Relaxed structures: Sn7S2Se5

Films of Sn7S2Se5 were cut with (100) or (110) faces. Each has the bulk's composition, and bare surfaces. Indices refer to the conventional cell of the ordered crystal (C2/m). On the cubic axes of the simpler crystal in which S and Se aren't told apart, (100) is of the type {211} and (110) is of the type {431}. The in-plane lattice was held at the bulk's, and all atoms relaxed.

The (100) surface of Sn7S2Se5 (C2/m), 8.4 Å film, relaxed in PBEsol (VASP):
14
Lattice="4.172 0 0 0 10.1766 0 0 0 20.1412" pbc="T T F"
Se 0 1.734 6.636
Sn 0 6.408 6.832
Se 2.086 8.194 7.457
Sn 2.086 3.284 7.594
Sn 0 10.157 8.707
S 0 5.121 9.062
Se 2.086 1.692 10.071
Sn 2.086 6.78 10.071
S 0 8.439 11.079
Sn 0 3.403 11.434
Sn 2.086 0.1 12.547
Se 2.086 5.366 12.684
Sn 0 7.152 13.309
Se 0 1.649 13.505

The (110) surface of Sn7S2Se5 (C2/m), 8.1 Å film, relaxed in PBEsol (VASP):
28
Lattice="10.1766 0.0034 0 -3.3936 8.6846 0 0 0 20.5262" pbc="T T F"
S 1.692 0.572 6.71
Se 5.4 2.454 6.726
Sn 7.071 0.409 6.78
Sn 0.301 2.717 7.083
Se -1.745 5.301 7.596
Sn 3.797 5.429 8.053
Se 1.975 7.412 8.145
Sn 6.995 7.605 8.079
Sn 3.507 1.214 8.503
Se 8.591 1.52 8.888
Sn 6.716 3.648 8.932
Se 1.989 3.633 9.105
Sn -0.136 5.949 9.788
S -1.636 8.12 10.22
S 5.025 6.24 10.306
Sn 3.524 8.412 10.738
Se 4.793 2.043 11.421
Sn 0.066 2.028 11.594
Se 8.368 4.159 11.638
Sn 3.275 4.462 12.023
Sn 6.57 6.758 12.447
Se 1.413 6.948 12.381
Sn 2.985 0.247 12.473
Se 8.527 0.375 12.931
Sn 6.481 2.959 13.443
Sn -0.289 5.267 13.747
Se 1.382 3.222 13.801
S 5.089 5.104 13.816
